Relaxed structures: TaNi2

Films of TaNi2 with (110) faces were cut to different thicknesses. Each has the bulk's composition, and bare surfaces. The in-plane lattice was held at the bulk's, and all atoms relaxed.

The (110) surface of TaNi2 (I4/mmm), 4.5 Å film, relaxed in PBE (VASP):
6
Lattice="4.4911 0 0 -2.2456 3.9455 0 0 0 15.2456" pbc="T T F"
Ta 2.246 0 6.534
Ni 0 1.264 6.616
Ni 2.246 2.681 6.616
Ni 2.246 1.264 8.63
Ni 0 2.681 8.63
Ta 0 0 8.712

The (110) surface of TaNi2 (I4/mmm), 6.7 Å film, relaxed in PBE (VASP):
9
Lattice="4.4911 0 0 -2.2456 3.9455 0 0 0 17.4911" pbc="T T F"
Ta 2.246 0 6.523
Ni 0 1.305 6.609
Ni 2.246 2.64 6.609
Ta 0 0 8.746
Ni 2.246 1.264 8.746
Ni 0 2.682 8.746
Ni 0 1.305 10.882
Ni 2.246 2.64 10.882
Ta 2.246 0 10.968

The (110) surface of TaNi2 (I4/mmm), 9.0 Å film, relaxed in PBE (VASP):
12
Lattice="4.4911 0 0 -2.2456 3.9455 0 0 0 19.7367" pbc="T T F"
Ta 2.246 0 6.525
Ni 0 1.297 6.605
Ni 2.246 2.649 6.605
Ta 0 0 8.733
Ni 2.246 1.287 8.73
Ni 0 2.658 8.73
Ta 2.246 0 11.004
Ni 0 1.287 11.007
Ni 2.246 2.658 11.007
Ni 2.246 1.297 13.132
Ni 0 2.649 13.132
Ta 0 0 13.212

The (110) surface of TaNi2 (I4/mmm), 11.2 Å film, relaxed in PBE (VASP):
15
Lattice="4.4911 0 0 -2.2456 3.9455 0 0 0 21.9822" pbc="T T F"
Ta 2.246 0 6.528
Ni 0 1.296 6.601
Ni 2.246 2.649 6.601
Ta 0 0 8.738
Ni 2.246 1.286 8.73
Ni 0 2.659 8.73
Ta 2.246 0 10.991
Ni 0 1.318 10.991
Ni 2.246 2.627 10.991
Ta 0 0 13.244
Ni 2.246 1.286 13.252
Ni 0 2.659 13.252
Ni 0 1.296 15.382
Ni 2.246 2.649 15.382
Ta 2.246 0 15.454
